Relaxed structures: BaSrMgGa2As4

In BaSrMgGa2As4, every As atom was replaced by P, Sb or Bi. Each began in the structure of BaSrMgGa2As4, and the atoms and the lattice relaxed within its symmetry.

BaSrMgGa2As4 (Cm), relaxed in PBEsol (VASP):
{"group": "Cm", "cell": {"a": 15.429, "b": 4.135, "c": 7.21, "beta": 109.22}, "sites": [["As", "2a", 0.013, 0.5, 0.7501], ["As", "2a", 0.2081, 0, 0.1979], ["As", "2a", 0.287, 0.5, 0.806], ["As", "2a", 0.4912, 0, 0.2452], ["Ba", "2a", 0.3726, 0.5, 0.4413], ["Ga", "2a", 0.1663, 0.5, 0.9889], ["Ga", "2a", 0.3335, 0, 0.0148], ["Mg", "2a", 0.0034, 0, 0.0005], ["Sr", "2a", 0.125, 0, 0.5552]]}

BaSrMgGa2P4 (Cm), relaxed in PBEsol (VASP):
{"group": "Cm", "cell": {"a": 15.158, "b": 3.891, "c": 7.162, "beta": 108.71}, "sites": [["Ba", "2a", 0.3752, 0.5, 0.4538], ["Ga", "2a", 0.1661, 0.5, 0.988], ["Ga", "2a", 0.3348, 0, 0.0139], ["Mg", "2a", 0.0043, 0, 0.0016], ["P", "2a", 0.0201, 0.5, 0.7564], ["P", "2a", 0.2114, 0, 0.1958], ["P", "2a", 0.2834, 0.5, 0.8081], ["P", "2a", 0.4837, 0, 0.2389], ["Sr", "2a", 0.1211, 0, 0.5435]]}

BaSrMgGa2Sb4 (Cm), unstable to distortion according to a learned potential, relaxed in PBEsol (VASP):
{"group": "Cm", "cell": {"a": 16.306, "b": 4.822, "c": 6.885, "beta": 111.16}, "sites": [["Ba", "2a", 0.3667, 0.5, 0.3927], ["Ga", "2a", 0.1671, 0.5, 0.9919], ["Ga", "2a", 0.3318, 0, 0.0111], ["Mg", "2a", 0.0001, 0, 0.9981], ["Sb", "2a", 0.0069, 0.5, 0.2615], ["Sb", "2a", 0.1997, 0, 0.1939], ["Sb", "2a", 0.2964, 0.5, 0.8075], ["Sb", "2a", 0.4968, 0, 0.7369], ["Sr", "2a", 0.1345, 0, 0.6064]]}

BaSrMgGa2Bi4 (Cm), relaxed in PBEsol (VASP):
{"group": "Cm", "cell": {"a": 16.695, "b": 4.919, "c": 7.031, "beta": 111.5}, "sites": [["Ba", "2a", 0.3672, 0.5, 0.3773], ["Bi", "2a", 0.0116, 0.5, 0.2639], ["Bi", "2a", 0.1985, 0, 0.2055], ["Bi", "2a", 0.2967, 0.5, 0.7945], ["Bi", "2a", 0.4934, 0, 0.7321], ["Ga", "2a", 0.1676, 0.5, 0.9886], ["Ga", "2a", 0.3317, 0, 0.0157], ["Mg", "2a", 0.4992, 0.5, 0.9964], ["Sr", "2a", 0.1342, 0, 0.6261]]}

BaSrMgGa2Sb4 (Cm), held on the lattice of BaSrMgGa2As4, relaxed in r2SCAN (VASP):
{"group": "Cm", "cell": {"a": 15.846, "b": 4.038, "c": 7.434, "beta": 108.83}, "sites": [["Ba", "2a", 0.3691, 0.5, 0.4196], ["Ga", "2a", 0.165, 0.5, 0.967], ["Ga", "2a", 0.3359, 0, 0.0421], ["Mg", "2a", 0.4976, 0.5, 0.9934], ["Sb", "2a", 0.0027, 0.5, 0.7373], ["Sb", "2a", 0.0056, 0.5, 0.2585], ["Sb", "2a", 0.1967, 0, 0.2031], ["Sb", "2a", 0.2975, 0.5, 0.8008], ["Sr", "2a", 0.1298, 0, 0.5782]]}

BaSrMgGa2Sb4 (Cm), held on the lattice of BaSrMgGa2As4, relaxed in PBEsol (VASP):
{"group": "Cm", "cell": {"a": 15.43, "b": 4.135, "c": 7.208, "beta": 109.23}, "sites": [["Ba", "2a", 0.3661, 0.5, 0.3996], ["Ga", "2a", 0.164, 0.5, 0.9679], ["Ga", "2a", 0.3371, 0, 0.0398], ["Mg", "2a", 0.4975, 0.5, 0.9949], ["Sb", "2a", 0.0152, 0.5, 0.2711], ["Sb", "2a", 0.1935, 0, 0.2058], ["Sb", "2a", 0.3002, 0.5, 0.7955], ["Sb", "2a", 0.4939, 0, 0.7279], ["Sr", "2a", 0.1325, 0, 0.5974]]}
